Computed properties of RuIr2VO8 (Cmm2)

RuIr2VO8 was derived from RuIr2NbO8 (Cmm2; itself made from RuO2 by substitution) by replacing Nb by V.

Structure relaxed by PBEsol in the program VASP. Relaxed separately: the machine-learned potential CHGNet 0.3.0.

Computing times, on virtual CPUs of a shared server
Method | k-points | One run
PBEsol (VASP) | 7×7×5 | 3.8 min on 6 CPUs
CHGNet 0.3.0 | n/a | under 1 s on 1 CPU
One run is the wall time to compute the 12-atom cell from scratch, at fixed geometry with those k-points, plus any analysis of its bands, orbitals and charges, which differs between methods.

PBEsol often misses the gap of magnetic compounds like this one. The density of states is a broadened average over interpolated bands, and can be 20% or more from the value at the Fermi level itself. The spins were started parallel, and another order may lie lower.

The crystal is orthorhombic (Cmm2). Its primitive cell in POSCAR format:
RuIr2VO8
1.0
0.0462 -4.4854 0
-4.4855 -0.0361 0
0 0 -6.1535
O V Ru Ir
8 1 1 2
Direct
0.8071 0.8071 0.2523
0.1929 0.1929 0.2523
0.3097 0.6903 0.9893
0.6903 0.3097 0.9893
0.8024 0.8024 0.7474
0.1976 0.1976 0.7474
0.3063 0.6937 0.5113
0.6937 0.3063 0.5113
0.5 0.5 0.7494
0 0 0.5011
0.5 0.5 0.2514
0 0 0.9975

Property | PBEsol | CHGNet 0.3.0
Formation energy (eV/atom) | −1.341 | n/a
Spin moment per atom (μB) | 0.05 | n/a
Volume per atom (Å³) | 10.32 | 10.79
Density of states within 0.4 eV of E_F (states/eV per atom) | 0.52 | n/a

It has no band gap in PBEsol, and the states at the Fermi level are mainly Ru d, V d and Ir d. Local-orbital PBE in the program CP2K has no result, as it failed a test of convergence.

At 0 K, CHGNet 0.3.0 finds it unstable, with imaginary vibration at the zone centre (down to 29i cm⁻¹).